Monoclinic PdNiGe2 from first principles

The starting structure is that of NiGe (Pnma), with 1/2 of the Ni replaced by Pd in one ordered arrangement.

Method
Structure relaxed by PBEsol in the program GPAW. Relaxed separately: the machine-learned potential MACE-MPA-0.

Computing times, on virtual CPUs of a shared server
Method | k-points | One run
PBEsol (GPAW) | 7×11×7 | 2.4 min on 8 CPUs
MACE-MPA-0 | n/a | under 1 s on 1 CPU
One run is the wall time to compute the 8-atom cell from scratch, at fixed geometry with those k-points, plus any analysis of its bands, orbitals and charges, which differs between methods.

The density of states is a broadened average over interpolated bands, and can be 20% or more from the value at the Fermi level itself. The properties listed below are for a state with no moment on Ni.

Structure
data_PdNiGe2
_symmetry_space_group_name_H-M 'P21/m'
_symmetry_Int_Tables_number 11
_cell_length_a 5.524
_cell_length_b 3.51
_cell_length_c 5.989
_cell_angle_alpha 90
_cell_angle_beta 90.3
_cell_angle_gamma 90
loop_
_atom_site_label
_atom_site_fract_x
_atom_site_fract_y
_atom_site_fract_z
Ni1 0.0075 0.25 0.8099
Ge1 0.7082 0.25 0.0819
Ge2 0.1705 0.25 0.412
Pd1 0.5033 0.25 0.6933

Stability
At 0 K, MACE-MPA-0 finds no imaginary vibration in a supercell of 64 atoms.

Properties
Property | PBEsol | MACE-MPA-0
Formation energy (eV/atom) | −0.433 | −0.369
Volume per atom (Å³) | 14.52 | 15.15
Bulk modulus (GPa) | n/a | 114
Density of states at E_F (states/eV per atom) | 0.35 | n/a

It has no band gap in PBEsol.